Computed properties of Hf4Si2GeZn (P-6m2)

Hf4Si2GeZn was built from Hf4C2GeSn (P-6m2) by replacing Sn by Zn, then replacing C by Si.

Method
r2SCAN: meta-GGA DFT (our DFT code), gave the structure
HSE06: hybrid DFT (our DFT code), relaxed for itself
PBEsol: plane-wave DFT (VASP), relaxed for itself
PBEsol+SOC: plane-wave DFT (our DFT code), relaxed for itself

Computing times, on virtual CPUs of a shared AMD EPYC server
Method | k-points | One run
r2SCAN (our DFT code) | 14×14×3 | 2 min on 1 CPU
r2SCAN (VASP) | 14×14×3 | not given
PBEsol (VASP) | 14×14×3 | not given
PBEsol+SOC (our DFT code) | 14×14×3 | 2.6 min on 2 CPUs
r2SCAN+SOC (our DFT code) | 14×14×3 | 3 min on 2 CPUs
mBEEF (VASP) | 14×14×3 | not given
HISS (our DFT code) | 11×11×3 | 82 s on 12 CPUs
HSE06 (our DFT code) | 11×11×3 | 81 s on 12 CPUs
One run is the wall time to compute the 8-atom cell from scratch, at fixed geometry with those k-points, plus any analysis of its bands, orbitals and charges, which differs between methods.

HSE06 tends to make a metal's bands too wide and its moments too large, so a GGA is often nearer to measurement. The density of states is a broadened average over interpolated bands, and can be 20% or more from the value at the Fermi level itself.

Structure
Hexagonal, P-6m2 (No. 187), with a = 3.671 Å, c = 13.528 Å
Si 2h (1/3, 2/3, 0.2533)
Ge 1b (0, 0, 1/2)
Zn 1e (2/3, 1/3, 0)
Hf 2i (2/3, 1/3, 0.3683), 2g (0, 0, 0.1372)

Properties
Property | Method and value
Formation energy (eV/atom) | r2SCAN gives −0.374, HSE06 gives −0.368, PBEsol gives −0.367, PBEsol+SOC gives −0.370
Volume per atom (Å³) | r2SCAN gives 19.74, HSE06 gives 19.86, PBEsol gives 19.19, PBEsol+SOC gives 19.15
Bulk modulus (GPa) | HSE06 gives 107
Density of states at E_F (states/eV per atom) | r2SCAN gives 0.53, HSE06 gives 0.47, PBEsol gives 0.52, PBEsol+SOC gives 0.52
Shear modulus (GPa) | HSE06 gives 34
Debye temperature from elasticity (K) | HSE06 gives 233
Highest phonon at Γ (cm⁻¹) | HSE06 gives 381

It has no band gap in r2SCAN, and the states at the Fermi level are mainly Hf d. It has none in HISS or HSE06 either.

Stability
At 0 K, HSE06 finds no imaginary vibration at the zone centre, though the machine-learned potential PET-MAD-S 1.6 finds a vibration that is very soft or unstable.